Relaxed structures: Rb2HfBr4I2

In Rb2HfBr4I2, a fraction x of the Rb atoms was replaced by Cs. Every composition used one cell of 9 atoms with 2 of these sites, and the atoms and the lattice relaxed.

Rb2HfBr4I2 (C2/m), relaxed in MS-PBEl (VASP):
{"group": "C2/m", "cell": {"a": 14.195, "b": 8.055, "c": 8.256, "beta": 122.81}, "sites": [["Br", "8j", 0.0343, 0.2291, 0.8135], ["Hf", "2a", 0, 0, 0], ["I", "4i", 0.2361, 0, 0.2964], ["Rb", "4i", 0.2434, 0.5, 0.2143]]}

Rb2HfBr4I2 (C2/m), relaxed in rSCAN (GPAW):
{"group": "C2/m", "cell": {"a": 13.719, "b": 7.704, "c": 7.818, "beta": 124.09}, "sites": [["Br", "8j", 0.025, 0.2387, 0.7913], ["Hf", "2a", 0, 0, 0], ["I", "4i", 0.2498, 0, 0.3012], ["Rb", "4i", 0.2489, 0.5, 0.2188]]}

CsRbHfBr4I2 (Cm), relaxed in PBEsol (our DFT code):
{"group": "Cm", "cell": {"a": 13.535, "b": 7.731, "c": 7.766, "beta": 124.82}, "sites": [["Br", "4b", 0.0122, 0.2348, 0.7733], ["Br", "4b", 0.4877, 0.2605, 0.2199], ["Cs", "2a", 0.2501, 0.5, 0.2374], ["Hf", "2a", 0.4998, 0.5, 0.9986], ["I", "2a", 0.2442, 0.5, 0.7221], ["I", "2a", 0.2551, 0, 0.2845], ["Rb", "2a", 0.251, 0, 0.771]]}

CsRbHfBr4I2 (Cm), relaxed in MS-PBEl (VASP):
{"group": "Cm", "cell": {"a": 14.363, "b": 8.194, "c": 8.285, "beta": 123.91}, "sites": [["Br", "4b", 0.0199, 0.2278, 0.8019], ["Br", "4b", 0.481, 0.2769, 0.2065], ["Cs", "2a", 0.2521, 0, 0.7684], ["Hf", "2a", 0.0006, 0, 0.0024], ["I", "2a", 0.2414, 0, 0.2728], ["I", "2a", 0.2605, 0.5, 0.7219], ["Rb", "2a", 0.2436, 0.5, 0.2176]]}

CsRbHfBr4I2 (Cm), relaxed in rSCAN (GPAW):
{"group": "Cm", "cell": {"a": 13.761, "b": 7.865, "c": 7.896, "beta": 124.82}, "sites": [["Br", "4b", 0.0109, 0.2321, 0.7748], ["Br", "4b", 0.4888, 0.2635, 0.2185], ["Cs", "2a", 0.2501, 0.5, 0.2391], ["Hf", "2a", 0.4998, 0.5, 0.9986], ["I", "2a", 0.2463, 0.5, 0.7266], ["I", "2a", 0.253, 0, 0.2792], ["Rb", "2a", 0.2514, 0, 0.77]]}

Cs2HfBr4I2 (I4/mmm), relaxed in PBEsol (our DFT code):
{"group": "I4/mmm", "cell": {"a": 7.848, "c": 11.032}, "sites": [["Br", "8h", 0.2338, 0.2338, 0], ["Cs", "4d", 0, 0.5, 0.25], ["Hf", "2a", 0, 0, 0], ["I", "4e", 0, 0, 0.2578]]}

Cs2HfBr4I2 (I4/mmm), relaxed in rSCAN (GPAW):
{"group": "I4/mmm", "cell": {"a": 8.004, "c": 11.225}, "sites": [["Br", "8h", 0.2305, 0.2305, 0], ["Cs", "4d", 0, 0.5, 0.25], ["Hf", "2a", 0, 0, 0], ["I", "4e", 0, 0, 0.2555]]}
